Computed properties of Ta3Ga4 (Immm)

Ta3Ga4 was derived from Ta3B4 (Immm) by replacing B by Ga.

The geometry is from r2SCAN (VASP, 520 eV cutoff) under symmetry constraints. Values from BEEF-vdW (VASP) follow a separate relaxation.

Computing times, on virtual CPUs of a shared Intel Xeon server
Method | k-points | One run
r2SCAN (VASP) | 9×9×9 | 5.1 min on 2 CPUs
BEEF-vdW (VASP) | 9×9×9 | 2.9 min on 2 CPUs
r2SCAN+rVV10 (VASP) | 9×9×9 | 6.2 min on 2 CPUs
One run is the wall time to compute the 7-atom cell from scratch, at fixed geometry with those k-points, plus any analysis of its bands, orbitals and charges, which differs between methods.

The cell's proportions changed by 66% as it relaxed. BEEF-vdW is a GGA with nonlocal correlation for dispersion forces, fitted with surface chemistry in mind. The density of states is a broadened average over interpolated bands, and can be 20% or more from the value at the Fermi level itself.

Orthorhombic, Immm (No. 71), with a = 2.834 Å, b = 4.520 Å, c = 17.611 Å
Ga 4i (0, 0, 0.4316), 4j (1/2, 0, 0.1434)
Ta 2a (0, 0, 0), 4j (0, 1/2, 0.2046)

Formation energy (eV/atom): r2SCAN gives −0.094, BEEF-vdW gives −0.029
Volume per atom (Å³): r2SCAN gives 16.12, BEEF-vdW gives 16.56
Density of states at E_F (states/eV per atom): r2SCAN gives 0.45, BEEF-vdW gives 0.53

It has no band gap in r2SCAN, and the states at the Fermi level are mainly Ta d. The machine-learned potential SevenNet-0 has no result, as it relaxes the crystal to another structure.